Computed properties of BaHfInSi2 (Cmmm)

This crystal was built from BaHfInGe2 (Cmmm; itself made from Ce2InGe2 by substitution) by replacing Ge by Si.

How was it computed?
We optimised the atoms and lattice with plane-wave PBE in VASP, keeping the symmetry. For comparison we relaxed it with the machine-learned potential PET-OMAD-S.

Computing times, on virtual CPUs of a shared server
Method | k-points | One run
PBE (VASP) | 4×4×9 | 3.2 min on 2 CPUs
PET-OMAD-S | n/a | under 1 s on 1 CPU
One run is the wall time to compute the 10-atom cell from scratch, at fixed geometry with those k-points, plus any analysis of its bands, orbitals and charges, which differs between methods.

A machine-learned potential finds that this structure, once disturbed, distorts and gains at least 61 meV per atom. The density of states is a broadened average over interpolated bands, and can be 20% or more from the value at the Fermi level itself.

Where are the atoms?
The crystal is orthorhombic (Cmmm). Its primitive cell in extended XYZ format, in Å:
10
Lattice="5.7506 -5.4696 0 5.7506 5.4696 0 0 0 3.8973" pbc="T T T"
Si 2.147 0 0
Si 9.354 0 0
Si 5.751 -1.176 0
Si 5.751 1.176 0
In 2.875 2.735 0
In 2.875 -2.735 0
Ba 5.751 3.761 1.949
Ba 5.751 -3.761 1.949
Hf 4.068 0 1.949
Hf 7.434 0 1.949

What does the calculation predict?
Property | PBE | PET-OMAD-S
Formation energy (eV/atom) | −0.237 | −0.301
Volume per atom (Å³) | 24.52 | 23.38
Bulk modulus (GPa) | n/a | 59
Density of states at E_F (states/eV per atom) | 0.39 | n/a

It has no band gap in PBE.

What is known of its stability?
At 0 K, PET-OMAD-S finds no imaginary vibration in a supercell of 20 atoms.